Computed properties of PtPd4AgAu3 (Imm2)

This crystal was derived from PtPd4Ag4 (I4/mmm) by replacing 75% of the Ag by Au in an ordered pattern.

The geometry is from r2SCAN (VASP, 450 eV cutoff) under symmetry constraints. Values from PBEsol (VASP) and the machine-learned potential PET-OMAD-S follow a separate relaxation.

Computing times, on virtual CPUs of a shared Intel Xeon server
Method | k-points | One run
r2SCAN (VASP) | 9×9×9 | 3.7 min on 8 CPUs
PBEsol (VASP) | 9×9×9 | 2.8 min on 4 CPUs
PET-OMAD-S | n/a | under 1 s on 1 CPU
One run is the wall time to compute the 9-atom cell from scratch, at fixed geometry with those k-points, plus any analysis of its bands, orbitals and charges, which differs between methods.

The density of states is a broadened average over interpolated bands, and can be 20% or more from the value at the Fermi level itself.

The crystal is orthorhombic (Imm2). Its primitive cell in POSCAR format:
PtPd4AgAu3
1.0
-4.2717 4.2741 1.9785
4.2717 -4.2741 1.9785
4.2717 4.2741 -1.9785
Pd Au Ag Pt
4 3 1 1
Direct
0.335 0.3348 0.6698
0.6648 0.6648 0.3296
0.335 0.6652 0.0001
0.6648 0.3352 0.9999
0.9993 0.3292 0.3285
0.9993 0.6708 0.6701
0.6708 0 0.6708
0.3303 0 0.3303
0.0009 0 0.0009

At 0 K, PET-OMAD-S finds no imaginary vibration in a supercell of 72 atoms. Its r2SCAN energy of mixing from PtPd4Ag4 and PtPd4Au4 in the I4/mmm structure is −9 meV/atom.

Property | Method and value
Formation energy (eV/atom) | r2SCAN gives −0.075, PBEsol gives −0.057, PET-OMAD-S gives −0.050
Volume per atom (Å³) | r2SCAN gives 16.06, PBEsol gives 15.56, PET-OMAD-S gives 15.55
Bulk modulus (GPa) | PET-OMAD-S gives 181
Density of states within 0.4 eV of E_F (states/eV per atom) | r2SCAN gives 0.76, PBEsol gives 0.87

It has no band gap in r2SCAN.